Crystal record: Hf2VB6 (P6/mmm)

This crystal was built from Sc2NbB6 (P6/mmm) by replacing Sc by Hf, then replacing Nb by V.

Method
r2SCAN: meta-GGA DFT (VASP), gave the structure
PBEsol: plane-wave DFT (GPAW), relaxed for itself
RPA@r2SCAN: random-phase approximation (VASP), at the r2SCAN geometry

Computing times, on virtual CPUs of a shared Intel Xeon server
Method | k-points | One run
r2SCAN (VASP) | 7×7×10 | not given
r2SCAN (GPAW) | 7×7×10 | 3.5 min on 2 CPUs
PBEsol (GPAW) | 7×7×10 | 2.1 min on 2 CPUs
r2SCAN-L (VASP) | 7×7×10 | not given
RPA@r2SCAN (VASP) | n/a | not given
PBEsol+DMFT (w2dynamics) | 16×12×12 | not given
One run is the wall time to compute the 9-atom cell from scratch, at fixed geometry with those k-points, plus any analysis of its bands, orbitals and charges, which differs between methods. The RPA's time for a cell covers about twenty starts of its program, on the primitive cell and several k-meshes, which count as one run. DMFT's k-points and times are for primitive cells, which can have fewer atoms, and one run covers its bands and all the iterations of its loop.

The RPA's numerical error is about 5 meV per atom in a crystal with a clear gap and 15 in one without, or at times three times that, so it doesn't resolve smaller differences. The density of states is a broadened average over interpolated bands, and can be 20% or more from the value at the Fermi level itself.

Structure
data_Hf2VB6
_symmetry_space_group_name_H-M 'P6/mmm'
_symmetry_Int_Tables_number 191
_cell_length_a 5.343
_cell_length_b 5.343
_cell_length_c 3.366
_cell_angle_alpha 90
_cell_angle_beta 90
_cell_angle_gamma 120
loop_
_atom_site_label
_atom_site_fract_x
_atom_site_fract_y
_atom_site_fract_z
B1 0 0.3281 0.5
Hf1 0.3333 0.6667 0
V1 0 0 0

Properties
Property | Method and value
Formation energy (eV/atom) | r2SCAN gives −0.908, PBEsol gives −0.909, RPA@r2SCAN gives −0.862
Volume per atom (Å³) | r2SCAN gives 9.25, PBEsol gives 9.17
Bulk modulus (GPa) | r2SCAN gives 264, PBEsol gives 268
Density of states at E_F (states/eV per atom) | r2SCAN gives 0.35, PBEsol gives 0.34

It has no band gap in r2SCAN, and the states at the Fermi level are mainly V d. The hybrid HSEsol in the program VASP has no result, as it failed a test of convergence. The hybrid HSE06 in the program VASP has no result, as it failed a test of convergence. Dynamical mean-field theory (PBEsol+DMFT in w2dynamics; U = 4.9 eV and J = 0.64 eV on V d) describes the paramagnet at 600 K. Such results depend on U and J. The paramagnet is a Fermi liquid. It has a mass enhancement of 1.5 and no large unscreened d moment.

Stability
At 0 K, PBEsol finds no imaginary vibration at the zone centre.